Relaxed structures: NbRh

In NbRh, one Nb atom in 12 (site 1 of 2) was replaced by Cr, Ag or In. All runs used one cell of 24 atoms, in which the atoms and the lattice relaxed.

Cr substituting for Nb (site 1 of 2) in NbRh (Pmma), 1 in 12, spin-polarized, relaxed in r2SCAN:
{"group": "Amm2", "cell": {"a": 13.637, "b": 5.686, "c": 9.603}, "sites": [["Cr", "2a", 0, 0, 0.0241], ["Nb", "2a", 0, 0, 0.5303], ["Nb", "2b", 0.5, 0, 0.4745], ["Nb", "2b", 0.5, 0, 0.9776], ["Nb", "4c", 0.16, 0, 0.8403], ["Nb", "4c", 0.1677, 0, 0.3359], ["Nb", "4c", 0.3348, 0, 0.1622], ["Nb", "4c", 0.3349, 0, 0.6614], ["Rh", "4d", 0, 0.2474, 0.2679], ["Rh", "4e", 0.5, 0.2489, 0.7322], ["Rh", "8f", 0.1645, 0.2484, 0.0865], ["Rh", "8f", 0.331, 0.2489, 0.912]]}

Cr substituting for Nb (site 1 of 2) in NbRh (Pmma), 1 in 12, spin-polarized, relaxed in PBEsol:
{"group": "Amm2", "cell": {"a": 13.539, "b": 5.615, "c": 9.556}, "sites": [["Cr", "2a", 0, 0, 0.0182], ["Nb", "2a", 0, 0, 0.5186], ["Nb", "2b", 0.5, 0, 0.4755], ["Nb", "2b", 0.5, 0, 0.9813], ["Nb", "4c", 0.1553, 0, 0.8424], ["Nb", "4c", 0.1691, 0, 0.336], ["Nb", "4c", 0.3317, 0, 0.6655], ["Nb", "4c", 0.3344, 0, 0.163], ["Rh", "4d", 0, 0.2459, 0.263], ["Rh", "4e", 0.5, 0.2473, 0.7331], ["Rh", "8f", 0.1635, 0.2471, 0.0865], ["Rh", "8f", 0.3316, 0.2486, 0.9136]]}

Cr substituting for Nb (site 1 of 2) in NbRh (Pmma), 1 in 12, spin-polarized, relaxed in HSE06:
{"group": "Amm2", "cell": {"a": 13.589, "b": 5.663, "c": 9.564}, "sites": [["Cr", "2a", 0, 0, 0.0257], ["Nb", "2a", 0, 0, 0.5377], ["Nb", "2b", 0.5, 0, 0.4729], ["Nb", "2b", 0.5, 0, 0.9755], ["Nb", "4c", 0.1614, 0, 0.8408], ["Nb", "4c", 0.1671, 0, 0.3363], ["Nb", "4c", 0.3357, 0, 0.1613], ["Nb", "4c", 0.3371, 0, 0.6587], ["Rh", "4d", 0, 0.2482, 0.2705], ["Rh", "4e", 0.5, 0.2493, 0.7317], ["Rh", "8f", 0.1655, 0.2498, 0.087], ["Rh", "8f", 0.3304, 0.2489, 0.9104]]}

Ag substituting for Nb (site 1 of 2) in NbRh (Pmma), 1 in 12, relaxed in r2SCAN:
{"group": "Amm2", "cell": {"a": 13.699, "b": 5.691, "c": 9.614}, "sites": [["Ag", "2a", 0, 0, 0.0228], ["Nb", "2a", 0, 0, 0.54], ["Nb", "2b", 0.5, 0, 0.4725], ["Nb", "2b", 0.5, 0, 0.9755], ["Nb", "4c", 0.163, 0, 0.8422], ["Nb", "4c", 0.1676, 0, 0.3361], ["Nb", "4c", 0.3362, 0, 0.1612], ["Nb", "4c", 0.3369, 0, 0.658], ["Rh", "4d", 0, 0.2482, 0.2712], ["Rh", "4e", 0.5, 0.2494, 0.7307], ["Rh", "8f", 0.168, 0.2473, 0.5881], ["Rh", "8f", 0.3308, 0.2488, 0.9096]]}

Ag substituting for Nb (site 1 of 2) in NbRh (Pmma), 1 in 12, relaxed in PBEsol:
{"group": "Amm2", "cell": {"a": 13.604, "b": 5.652, "c": 9.554}, "sites": [["Ag", "2a", 0, 0, 0.0202], ["Nb", "2a", 0, 0, 0.5344], ["Nb", "2b", 0.5, 0, 0.4748], ["Nb", "2b", 0.5, 0, 0.9783], ["Nb", "4c", 0.1631, 0, 0.8406], ["Nb", "4c", 0.1678, 0, 0.336], ["Nb", "4c", 0.3353, 0, 0.1623], ["Nb", "4c", 0.3369, 0, 0.6593], ["Rh", "4d", 0, 0.2482, 0.2687], ["Rh", "4e", 0.5, 0.2495, 0.7323], ["Rh", "8f", 0.1678, 0.2476, 0.5878], ["Rh", "8f", 0.3312, 0.2488, 0.9106]]}

Ag substituting for Nb (site 1 of 2) in NbRh (Pmma), 1 in 12, relaxed in HSE06:
{"group": "Amm2", "cell": {"a": 13.641, "b": 5.662, "c": 9.58}, "sites": [["Ag", "2a", 0, 0, 0.0241], ["Nb", "2a", 0, 0, 0.5447], ["Nb", "2b", 0.5, 0, 0.4712], ["Nb", "2b", 0.5, 0, 0.9744], ["Nb", "4c", 0.163, 0, 0.8436], ["Nb", "4c", 0.1676, 0, 0.3357], ["Nb", "4c", 0.3374, 0, 0.1603], ["Nb", "4c", 0.3383, 0, 0.6564], ["Rh", "4d", 0, 0.2488, 0.2728], ["Rh", "4e", 0.5, 0.2495, 0.7307], ["Rh", "8f", 0.1684, 0.2465, 0.5881], ["Rh", "8f", 0.3303, 0.2489, 0.9086]]}

In substituting for Nb (site 1 of 2) in NbRh (Pmma), 1 in 12, relaxed in r2SCAN:
{"group": "Amm2", "cell": {"a": 13.698, "b": 5.734, "c": 9.625}, "sites": [["In", "2a", 0, 0, 0.0309], ["Nb", "2a", 0, 0, 0.5432], ["Nb", "2b", 0.5, 0, 0.4757], ["Nb", "2b", 0.5, 0, 0.9752], ["Nb", "4c", 0.1686, 0, 0.3335], ["Nb", "4c", 0.1694, 0, 0.8358], ["Nb", "4c", 0.3367, 0, 0.1616], ["Nb", "4c", 0.3381, 0, 0.6572], ["Rh", "4d", 0, 0.2499, 0.2755], ["Rh", "4e", 0.5, 0.2497, 0.2322], ["Rh", "8f", 0.1672, 0.2464, 0.5857], ["Rh", "8f", 0.3314, 0.2498, 0.9102]]}

In substituting for Nb (site 1 of 2) in NbRh (Pmma), 1 in 12, relaxed in PBEsol:
{"group": "Amm2", "cell": {"a": 13.613, "b": 5.692, "c": 9.566}, "sites": [["In", "2a", 0, 0, 0.0283], ["Nb", "2a", 0, 0, 0.5377], ["Nb", "2b", 0.5, 0, 0.4769], ["Nb", "2b", 0.5, 0, 0.9776], ["Nb", "4c", 0.1683, 0, 0.3341], ["Nb", "4c", 0.1692, 0, 0.8348], ["Nb", "4c", 0.3357, 0, 0.1628], ["Nb", "4c", 0.3381, 0, 0.6583], ["Rh", "4d", 0, 0.2499, 0.7728], ["Rh", "4e", 0.5, 0.2497, 0.2333], ["Rh", "8f", 0.1678, 0.2466, 0.586], ["Rh", "8f", 0.3317, 0.2497, 0.9108]]}

In substituting for Nb (site 1 of 2) in NbRh (Pmma), 1 in 12, relaxed in HSE06:
{"group": "Amm2", "cell": {"a": 13.631, "b": 5.706, "c": 9.592}, "sites": [["In", "2a", 0, 0, 0.0316], ["Nb", "2a", 0, 0, 0.5484], ["Nb", "2b", 0.5, 0, 0.4762], ["Nb", "2b", 0.5, 0, 0.974], ["Nb", "4c", 0.1692, 0, 0.3315], ["Nb", "4c", 0.1706, 0, 0.8358], ["Nb", "4c", 0.3385, 0, 0.6563], ["Nb", "4c", 0.3388, 0, 0.1612], ["Rh", "4d", 0, 0.2495, 0.2775], ["Rh", "4e", 0.5, 0.2498, 0.2329], ["Rh", "8f", 0.1663, 0.246, 0.5849], ["Rh", "8f", 0.3308, 0.25, 0.41]]}
